Relaxed structures: Nb4AlC3

The amount of Si in Nb4AlC3 was varied, by putting it in place of one Al atom in cells of 48 and 32 atoms. In each cell the atoms and the lattice relaxed.

Si substituting for Al in Nb4AlC3 (P63/mmc), 16.7% Si, relaxed in PBE (VASP):
{"group": "P-62m", "cell": {"a": 5.456, "c": 24.103}, "sites": [["Al", "2c", "1/3", "2/3", 0], ["Al", "3g", 0, 0.3332, 0.5], ["C", "2e", 0, 0, 0.3576], ["C", "4h", "1/3", "2/3", 0.3576], ["C", "6i", 0, 0.3355, 0.1397], ["C", "6i", 0, 0.6668, 0.2485], ["Nb", "2e", 0, 0, 0.1934], ["Nb", "4h", "1/3", "2/3", 0.193], ["Nb", "6i", 0, 0.3335, 0.3039], ["Nb", "6i", 0, 0.6667, 0.4064], ["Nb", "6i", 0, 0.6714, 0.0907], ["Si", "1a", 0, 0, 0]]}

Si substituting for Al in Nb4AlC3 (P63/mmc), 25% Si, relaxed in PBE (VASP):
{"group": "P-6m2", "cell": {"a": 3.153, "c": 48.0}, "sites": [["Al", "1b", 0, 0, 0.5], ["Al", "2h", "1/3", "2/3", 0.2473], ["C", "2g", 0, 0, 0.1759], ["C", "2g", 0, 0, 0.3189], ["C", "2h", "1/3", "2/3", 0.0666], ["C", "2h", "1/3", "2/3", 0.4284], ["C", "2i", "2/3", "1/3", 0.1212], ["C", "2i", "2/3", "1/3", 0.3737], ["Nb", "2g", 0, 0, 0.0933], ["Nb", "2g", 0, 0, 0.4015], ["Nb", "2h", "1/3", "2/3", 0.1489], ["Nb", "2h", "1/3", "2/3", 0.3458], ["Nb", "2i", "2/3", "1/3", 0.0419], ["Nb", "2i", "2/3", "1/3", 0.2004], ["Nb", "2i", "2/3", "1/3", 0.2944], ["Nb", "2i", "2/3", "1/3", 0.4529], ["Si", "1a", 0, 0, 0]]}
